Relaxed structures: TaNbO5

The amount of N in TaNbO5 was varied, by putting it in place of one O atom (site 6 of 6) in cells of 28 and 14 atoms. In each cell the atoms and the lattice relaxed.

TaNbO5 (P2/m), relaxed in LDA (GPAW):
{"group": "P2/m", "cell": {"a": 5.588, "b": 3.503, "c": 11.746, "beta": 90.0}, "sites": [["Nb", "2n", 0.169, 0.5, 0.8607], ["O", "1b", 0, 0.5, 0], ["O", "1h", 0.5, 0.5, 0.5], ["O", "2m", 0.2115, 0, 0.3901], ["O", "2m", 0.282, 0, 0.8895], ["O", "2n", 0.0744, 0.5, 0.2357], ["O", "2n", 0.425, 0.5, 0.737], ["Ta", "2n", 0.3282, 0.5, 0.3606]]}

N substituting for O (site 6 of 6) in TaNbO5 (P2/m), 5% N, spin-polarized, relaxed in LDA (GPAW):
{"group": "C2/m", "cell": {"a": 11.479, "b": 7.102, "c": 12.896, "beta": 115.43}, "sites": [["N", "2c", 0, 0, 0.5], ["Nb", "4i", 0.1525, 0.5, 0.1393], ["Nb", "4i", 0.1535, 0, 0.137], ["O", "2a", 0, 0, 0], ["O", "2b", 0, 0.5, 0], ["O", "2d", 0, 0.5, 0.5], ["O", "4i", 0.0857, 0.5, 0.2413], ["O", "4i", 0.0892, 0, 0.2389], ["O", "4i", 0.1577, 0.5, 0.7441], ["O", "4i", 0.1603, 0, 0.7483], ["O", "8j", 0.0739, 0.2488, 0.3857], ["O", "8j", 0.1886, 0.2508, 0.1081], ["Ta", "4i", 0.0076, 0, 0.352], ["Ta", "4i", 0.0087, 0.5, 0.3562]]}

N substituting for O (site 6 of 6) in TaNbO5 (P2/m), 10% N, spin-polarized, relaxed in LDA (GPAW):
14
Lattice="0 -3.761 0 -6.3521 0 0.0093 0.0413 0 -11.4944" pbc="T T T"
O -0.67 0 -9.772
Nb -0.367 -1.88 -9.664
O -5.212 -1.88 -8.672
O -2.013 -1.88 -8.601
Ta -3.543 -1.88 -7.611
O -3.875 0 -7.392
N -3.155 -1.88 -5.743
O -2.436 0 -4.093
Ta -2.768 -1.88 -3.874
O -4.298 -1.88 -2.884
O -1.099 -1.88 -2.813
Nb -5.944 -1.88 -1.821
O -5.641 0 -1.714
O 0 -1.88 0
